Relaxed structures: VS2

In VS2, one V atom in 9 was replaced by Al or In. All runs used one cell of 27 atoms, in which the atoms and the lattice relaxed.

Al substituting for V in VS2 (P-3m1), 1 in 9, spin-polarized, relaxed in r2SCAN+D3(BJ):
{"group": "R-3m", "cell": {"a": 9.773, "c": 17.129}, "sites": [["Al", "3a", 0, 0, 0], ["S", "18h", 0.1075, 0.5537, 0.5863], ["S", "18h", 0.1107, 0.2215, 0.5839], ["S", "18h", 0.1108, 0.2216, 0.2486], ["V", "6c", 0, 0, 0.3336], ["V", "18f", 0, 0.3407, 0]]}

Al substituting for V in VS2 (P-3m1), 1 in 9, spin-polarized, relaxed in rVV10:
{"group": "R-3m", "cell": {"a": 9.856, "c": 17.266}, "sites": [["Al", "3a", 0, 0, 0], ["S", "18h", 0.1068, 0.5534, 0.5857], ["S", "18h", 0.1105, 0.221, 0.5831], ["S", "18h", 0.1107, 0.2213, 0.2481], ["V", "6c", 0, 0, 0.3334], ["V", "18f", 0, 0.3412, 0]]}

Al substituting for V in VS2 (P-3m1), 1 in 9, spin-polarized, relaxed in HSE06+D3(BJ):
{"group": "R-3m", "cell": {"a": 9.6, "c": 16.545}, "sites": [["Al", "3a", 0, 0, 0], ["S", "18h", 0.1073, 0.5537, 0.5837], ["S", "18h", 0.1109, 0.2219, 0.5811], ["S", "18h", 0.111, 0.5555, 0.9114], ["V", "6c", 0, 0, 0.3327], ["V", "18f", 0, 0.3427, 0]]}

In substituting for V in VS2 (P-3m1), 1 in 9, spin-polarized, relaxed in r2SCAN+D3(BJ):
{"group": "R3m", "cell": {"a": 10.011, "c": 16.821}, "sites": [["In", "3a", 0, 0, 0.0049], ["S", "9b", 0.0902, 0.5451, 0.5846], ["S", "9b", 0.1081, 0.554, 0.2535], ["S", "9b", 0.1092, 0.2184, 0.248], ["S", "9b", 0.2092, 0.4184, 0.7491], ["S", "9b", 0.2176, 0.1088, 0.4207], ["S", "9b", 0.22, 0.11, 0.7489], ["V", "3a", 0, 0, 0.3335], ["V", "3a", 0, 0, 0.6555], ["V", "18c", 0.005, 0.3192, 0.3359]]}

In substituting for V in VS2 (P-3m1), 1 in 9, spin-polarized, relaxed in rVV10:
{"group": "R3m", "cell": {"a": 10.043, "c": 17.031}, "sites": [["In", "3a", 0, 0, 0.0181], ["S", "9b", 0.094, 0.547, 0.5853], ["S", "9b", 0.1049, 0.5524, 0.2508], ["S", "9b", 0.1074, 0.2147, 0.2412], ["S", "9b", 0.2028, 0.4057, 0.7474], ["S", "9b", 0.2149, 0.1074, 0.4217], ["S", "9b", 0.2214, 0.1107, 0.7436], ["V", "3a", 0, 0, 0.3306], ["V", "3a", 0, 0, 0.6469], ["V", "18c", 0.0033, 0.3051, 0.3324]]}

In substituting for V in VS2 (P-3m1), 1 in 9, spin-polarized, relaxed in HSE06+D3(BJ):
{"group": "R3m", "cell": {"a": 9.925, "c": 16.034}, "sites": [["In", "3a", 0, 0, 0.9958], ["S", "9b", 0.0857, 0.5428, 0.5793], ["S", "9b", 0.1061, 0.553, 0.2486], ["S", "9b", 0.1084, 0.2168, 0.241], ["S", "9b", 0.2096, 0.4192, 0.7491], ["S", "9b", 0.2177, 0.1089, 0.4192], ["S", "9b", 0.2219, 0.111, 0.7547], ["V", "3a", 0, 0, 0.3327], ["V", "3a", 0, 0, 0.6611], ["V", "18c", 0.0063, 0.3543, 0.9991]]}
